Relaxed structures: Co3Ni4

Shear strain was applied to Co3Ni4 between [1-100] and [0001]. The strain is the decrease of the right angle between them, in hundredths of a radian. Indices refer to the conventional cell of the ordered crystal (R3). On the cubic axes of the simpler crystal in which Co and Ni aren't told apart, [0001] is of the type <111> and [1-100] is of the type <541>. Only the atoms relaxed in the strained cells.

Co3Ni4 (R3), +1.5% shear strain between [1-100] and [0001], spin-polarized, relaxed in PBEsol (VASP):
7
Lattice="1.8841 2.0101 -3.2374 -3.7233 1.9681 0 1.8841 2.0101 3.2374" pbc="T T T"
Co -0.227 3.987 -1.381
Ni 1.091 2.008 -0.93
Ni -1.328 1.989 -0.467
Ni 0.045 5.986 -0.001
Co 1.354 3.998 0.47
Co -1.037 3.984 0.911
Ni 0.281 2.001 1.398

Co3Ni4 (R3), +3% shear strain between [1-100] and [0001], spin-polarized, relaxed in PBEsol (VASP):
7
Lattice="1.8991 2.0242 -3.2374 -3.7083 1.94 0 1.8991 2.0242 3.2374" pbc="T T T"
Co -0.199 3.985 -1.38
Ni 1.106 2.017 -0.93
Ni -1.312 1.979 -0.466
Co 1.385 4.006 0.47
Co -1.007 3.978 0.91
Ni 0.296 2.002 1.398
Ni -1.808 3.962 3.236

Co3Ni4 (R3), +4.5% shear strain between [1-100] and [0001], spin-polarized, relaxed in PBEsol (VASP):
7
Lattice="1.914 2.0382 -3.2374 -3.6934 1.912 0 1.914 2.0382 3.2374" pbc="T T T"
Co -0.171 3.983 -1.38
Ni 1.121 2.026 -0.931
Ni -1.297 1.969 -0.466
Co 1.415 4.015 0.471
Co -0.976 3.972 0.909
Ni 0.31 2.004 1.399
Ni -1.778 3.948 3.235
